Computed properties of Zn2Cd2S2TeSe (P-421m)

This crystal was modelled from Cd2SSe (P-4m2; itself made from CdSe by substitution) by replacing 50% of the Se by Te in an ordered pattern, then making a 2 + 2 superlattice of Cd and Zn (001) planes.

How was it computed?
Structure relaxed by PBEsol in the program VASP. Also run on that structure: the hybrid HSE06@PBE (GPAW) and PBE (GPAW). Relaxed separately: the machine-learned potential PET-OMAD-S.

Computing times, on virtual CPUs of a shared server
Method | k-points | One run
PBEsol (VASP) | 5×5×2 | not given
PBE (GPAW) | 5×5×2 | 8.8 min on 2 CPUs
HSE06@PBE (GPAW) | 3×3×1 | 2.3 min on 4 CPUs
PET-OMAD-S | n/a | under 1 s on 1 CPU
One run is the wall time to compute the 16-atom cell from scratch, at fixed geometry with those k-points, plus any analysis of its bands, orbitals and charges, which differs between methods.

Spin-orbit coupling is left out of the properties listed below, though the crystal holds Te. The formation energy's elemental references include the S8 molecule.

What does the calculation predict?
Band gap (eV): PBEsol gives 0.79, HSE06@PBE gives 1.73, PBE gives 0.90
Formation energy (eV/atom): PBEsol gives −0.564, PET-OMAD-S gives −0.576
Volume per atom (Å³): PBEsol gives 24.80, PET-OMAD-S gives 24.76
Bulk modulus (GPa): PET-OMAD-S gives 57
Harmonic-mean electron mass (m_e): PBEsol gives 0.092
Harmonic-mean hole mass (m_e): PBEsol gives 0.22

In PBEsol the gap is direct in this ordered cell; the valence edge is mainly Se p, Te p and S p; the conduction edge is mainly Cd s, S s and Zn s.

What is known of its stability?
At 0 K, PET-OMAD-S finds no imaginary vibration in a supercell of 64 atoms.

Where are the atoms?
The crystal is tetragonal, P-421m (No. 113), with a = 5.808 Å, c = 11.765 Å. Its sites are S 2a (0, 0, 0), 2b (0, 0, 1/2); Te 2c (1/2, 0, 0.2711); Se 2c (0, 1/2, 0.2745); Zn 4e (0.240, 0.260, 0.3967); Cd 4e (0.238, 0.738, 0.1255). Zn has 2 S at 2.39, 1 Se at 2.44 and 1 Te at 2.60 Å; Cd has 2 S at 2.53, 1 Se at 2.63 and 1 Te at 2.75 Å.